Relaxed structures: BrCl

Biaxial strain was applied to BrCl in the (100) plane. Positive strain is tensile. The atoms and the rest of the lattice relaxed, so that the only stress is the imposed one.

BrCl (Cmcm), relaxed in HSE06+D3 (VASP):
{"group": "Cmcm", "cell": {"a": 6.97, "b": 4.92, "c": 7.642}, "sites": [["Br", "4a", 0, 0, 0], ["Cl", "4c", 0, 0.2856, 0.25]]}

BrCl (Cmcm), relaxed in rVV10 (Quantum ESPRESSO) (doubtful: it relaxed to a cell whose proportions differ from the given one's by over 8%):
{"group": "Cmcm", "cell": {"a": 6.464, "b": 4.435, "c": 7.921}, "sites": [["Br", "4a", 0, 0, 0], ["Cl", "4c", 0, 0.3253, 0.25]]}

BrCl (Cmcm), relaxed in PBEsol+D4 (our DFT code) (doubtful: it relaxed to a cell whose proportions differ from the given one's by over 8%):
{"group": "Cmcm", "cell": {"a": 6.397, "b": 4.449, "c": 7.703}, "sites": [["Br", "4a", 0, 0, 0], ["Cl", "4c", 0, 0.3148, 0.25]]}

BrCl (Cmcm), -1% biaxial strain in the (100) plane, relaxed in HSE06+D3 (VASP):
{"group": "Cmcm", "cell": {"a": 7.01, "b": 4.874, "c": 7.567}, "sites": [["Br", "4a", 0, 0, 0], ["Cl", "4c", 0, 0.2927, 0.25]]}

BrCl (Cmcm), -1% biaxial strain in the (100) plane, relaxed in rVV10 (Quantum ESPRESSO) (doubtful: it relaxed to a cell whose proportions differ from the given one's by over 8%):
{"group": "Cmcm", "cell": {"a": 6.509, "b": 4.388, "c": 7.839}, "sites": [["Br", "4a", 0, 0, 0], ["Cl", "4c", 0, 0.3338, 0.25]]}

BrCl (Cmcm), -1% biaxial strain in the (100) plane, relaxed in r2SCAN+D3(BJ) (our DFT code) (doubtful: it relaxed to a cell whose proportions differ from the given one's by over 8%):
{"group": "Cmcm", "cell": {"a": 6.535, "b": 4.584, "c": 7.63}, "sites": [["Br", "4a", 0, 0, 0], ["Cl", "4c", 0, 0.3159, 0.25]]}

BrCl (Cmcm), -1% biaxial strain in the (100) plane, relaxed in PBEsol+D4 (our DFT code) (doubtful: it relaxed to a cell whose proportions differ from the given one's by over 8%):
{"group": "Cmcm", "cell": {"a": 6.436, "b": 4.405, "c": 7.625}, "sites": [["Br", "4a", 0, 0, 0], ["Cl", "4c", 0, 0.3232, 0.25]]}

BrCl (Cmcm), -0.5% biaxial strain in the (100) plane, relaxed in HSE06+D3 (VASP):
{"group": "Cmcm", "cell": {"a": 6.986, "b": 4.899, "c": 7.605}, "sites": [["Br", "4a", 0, 0, 0], ["Cl", "4c", 0, 0.289, 0.25]]}

BrCl (Cmcm), -0.5% biaxial strain in the (100) plane, relaxed in rVV10 (Quantum ESPRESSO) (doubtful: it relaxed to a cell whose proportions differ from the given one's by over 8%):
{"group": "Cmcm", "cell": {"a": 6.487, "b": 4.411, "c": 7.878}, "sites": [["Br", "4a", 0, 0, 0], ["Cl", "4c", 0, 0.3297, 0.25]]}

BrCl (Cmcm), -0.5% biaxial strain in the (100) plane, relaxed in r2SCAN+D3(BJ) (our DFT code) (doubtful: it relaxed to a cell whose proportions differ from the given one's by over 8%):
{"group": "Cmcm", "cell": {"a": 6.513, "b": 4.607, "c": 7.668}, "sites": [["Br", "4a", 0, 0, 0], ["Cl", "4c", 0, 0.312, 0.25]]}

BrCl (Cmcm), -0.5% biaxial strain in the (100) plane, relaxed in PBEsol+D4 (our DFT code) (doubtful: it relaxed to a cell whose proportions differ from the given one's by over 8%):
{"group": "Cmcm", "cell": {"a": 6.417, "b": 4.427, "c": 7.664}, "sites": [["Br", "4a", 0, 0, 0], ["Cl", "4c", 0, 0.319, 0.25]]}

BrCl (Cmcm), +0.5% biaxial strain in the (100) plane, relaxed in HSE06+D3 (VASP):
{"group": "Cmcm", "cell": {"a": 6.948, "b": 4.948, "c": 7.681}, "sites": [["Br", "4a", 0, 0, 0], ["Cl", "4c", 0, 0.2817, 0.25]]}

BrCl (Cmcm), +0.5% biaxial strain in the (100) plane, relaxed in rVV10 (Quantum ESPRESSO) (doubtful: it relaxed to a cell whose proportions differ from the given one's by over 8%):
{"group": "Cmcm", "cell": {"a": 6.442, "b": 4.455, "c": 7.957}, "sites": [["Br", "4a", 0, 0, 0], ["Cl", "4c", 0, 0.3216, 0.25]]}

BrCl (Cmcm), +0.5% biaxial strain in the (100) plane, relaxed in r2SCAN+D3(BJ) (our DFT code) (doubtful: it relaxed to a cell whose proportions differ from the given one's by over 8%):
{"group": "Cmcm", "cell": {"a": 6.467, "b": 4.653, "c": 7.745}, "sites": [["Br", "4a", 0, 0, 0], ["Cl", "4c", 0, 0.3042, 0.25]]}

BrCl (Cmcm), +0.5% biaxial strain in the (100) plane, relaxed in PBEsol+D4 (our DFT code) (doubtful: it relaxed to a cell whose proportions differ from the given one's by over 8%):
{"group": "Cmcm", "cell": {"a": 6.378, "b": 4.472, "c": 7.741}, "sites": [["Br", "4a", 0, 0, 0], ["Cl", "4c", 0, 0.3106, 0.25]]}

BrCl (Cmcm), +1% biaxial strain in the (100) plane, relaxed in HSE06+D3 (VASP):
{"group": "Cmcm", "cell": {"a": 6.923, "b": 4.973, "c": 7.719}, "sites": [["Br", "4a", 0, 0, 0], ["Cl", "4c", 0, 0.278, 0.25]]}

BrCl (Cmcm), +1% biaxial strain in the (100) plane, relaxed in rVV10 (Quantum ESPRESSO) (doubtful: it relaxed to a cell whose proportions differ from the given one's by over 8%):
{"group": "Cmcm", "cell": {"a": 6.419, "b": 4.477, "c": 7.997}, "sites": [["Br", "4a", 0, 0, 0], ["Cl", "4c", 0, 0.3174, 0.25]]}

BrCl (Cmcm), +1% biaxial strain in the (100) plane, relaxed in r2SCAN+D3(BJ) (our DFT code) (doubtful: it relaxed to a cell whose proportions differ from the given one's by over 8%):
{"group": "Cmcm", "cell": {"a": 6.444, "b": 4.676, "c": 7.784}, "sites": [["Br", "4a", 0, 0, 0], ["Cl", "4c", 0, 0.3003, 0.25]]}

BrCl (Cmcm), +1% biaxial strain in the (100) plane, relaxed in PBEsol+D4 (our DFT code) (doubtful: it relaxed to a cell whose proportions differ from the given one's by over 8%):
{"group": "Cmcm", "cell": {"a": 6.355, "b": 4.494, "c": 7.779}, "sites": [["Br", "4a", 0, 0, 0], ["Cl", "4c", 0, 0.3064, 0.25]]}

BrCl (Cmcm), +1% biaxial strain in the (100) plane, other dimensions held, relaxed in HSE06+D3 (VASP):
{"group": "Cmcm", "cell": {"a": 6.975, "b": 4.973, "c": 7.719}, "sites": [["Br", "4a", 0, 0, 0], ["Cl", "4c", 0, 0.2782, 0.25]]}

BrCl (Cmcm), +1% biaxial strain in the (100) plane, other dimensions held, relaxed in rVV10 (Quantum ESPRESSO) (doubtful: it relaxed to a cell whose proportions differ from the given one's by over 8%):
{"group": "Cmcm", "cell": {"a": 6.466, "b": 4.477, "c": 7.997}, "sites": [["Br", "4a", 0, 0, 0], ["Cl", "4c", 0, 0.3176, 0.25]]}

BrCl (Cmcm), +1% biaxial strain in the (100) plane, other dimensions held, relaxed in r2SCAN+D3(BJ) (our DFT code) (doubtful: it relaxed to a cell whose proportions differ from the given one's by over 8%):
{"group": "Cmcm", "cell": {"a": 6.49, "b": 4.676, "c": 7.784}, "sites": [["Br", "4a", 0, 0, 0], ["Cl", "4c", 0, 0.3005, 0.25]]}

BrCl (Cmcm), +1% biaxial strain in the (100) plane, other dimensions held, relaxed in PBEsol+D4 (our DFT code) (doubtful: it relaxed to a cell whose proportions differ from the given one's by over 8%):
{"group": "Cmcm", "cell": {"a": 6.396, "b": 4.494, "c": 7.779}, "sites": [["Br", "4a", 0, 0, 0], ["Cl", "4c", 0, 0.3066, 0.25]]}
